Hexagonal Ti3Ir2Ga3 from first principles

This crystal was derived from Ti3Ir2Ge3 (P-62m) by replacing Ge by Ga.

Method
The geometry is from PBEsol (our DFT code, 420 eV cutoff) under symmetry constraints. Values from the machine-learned potential PET-OMAD-S follow a separate relaxation.

Computing times, on virtual CPUs of a shared AMD EPYC server
Method | k-points | One run
PBEsol (our DFT code) | 6×6×13 | 42 s on 1 CPU
r2SCAN (our DFT code) | 6×6×13 | 66 s on 1 CPU
v2-sregTM (VASP) | 6×6×13 | not given
HSE06 (our DFT code) | 5×5×11 | 90 s on 6 CPUs
PET-OMAD-S | n/a | under 1 s on 1 CPU
PBEsol+DMFT (w2dynamics) | 16×8×8 | not given
One run is the wall time to compute the 8-atom cell from scratch, at fixed geometry with those k-points, plus any analysis of its bands, orbitals and charges, which differs between methods. DMFT's k-points and times are for primitive cells, which can have fewer atoms, and one run covers its bands and all the iterations of its loop.

The resistivity is only the part that phonons cause in a perfect, ordered crystal, by the Boltzmann equation with harmonic phonons and no thermal expansion. In tests, half of 74 compounds measured 1.1 to 2 times r2SCAN's value, or 1.2 to 2.1 times PBEsol's, in part from their defects. A quarter measured more, carbides often several times as much, and a few about a third less than was computed. Spin-orbit coupling is left out, and can matter with Ir: in tests with Ta, W, Re, Ir and Pt, leaving it out put the resistivity 4 to 36% low. The mean over directions is the inverse of the mean conductivity, and is near a polycrystal's value.

Properties
Formation energy (eV/atom): PBEsol gives −0.674, PET-OMAD-S gives −0.678
Volume per atom (Å³): PBEsol gives 15.47, PET-OMAD-S gives 15.42
Resistivity from phonons at 300 K (mean over directions), in μΩ cm: PBEsol gives 78.6
Bulk modulus (GPa): PBEsol gives 164, PET-OMAD-S gives 157

It has no band gap in PBEsol, and the states at the Fermi level are mainly Ti d. It has none in HSE06 either. Dynamical mean-field theory (PBEsol+DMFT in w2dynamics; U = 3.7 eV and J = 0.57 eV on Ti d) describes the paramagnet at 600 K. Such results depend on U and J. The paramagnet is a Fermi liquid. It has a mass enhancement of 1.1 and no large unscreened d moment.

Stability
At 0 K, PBEsol finds no imaginary vibration in a supercell of 160 atoms.

Structure
The crystal is hexagonal (P-62m). Its primitive cell in fractional coordinates:
a, b, c = 6.974, 6.974, 2.937 Å; α, β, γ = 90°, 90°, 120°
Ti 0 0.5995 0
Ti 0.5995 0 0
Ti 0.4005 0.4005 0
Ga 0 0.2343 0.5
Ga 0.2343 0 0.5
Ga 0.7657 0.7657 0.5
Ir 0.6667 0.3333 0.5
Ir 0.3333 0.6667 0.5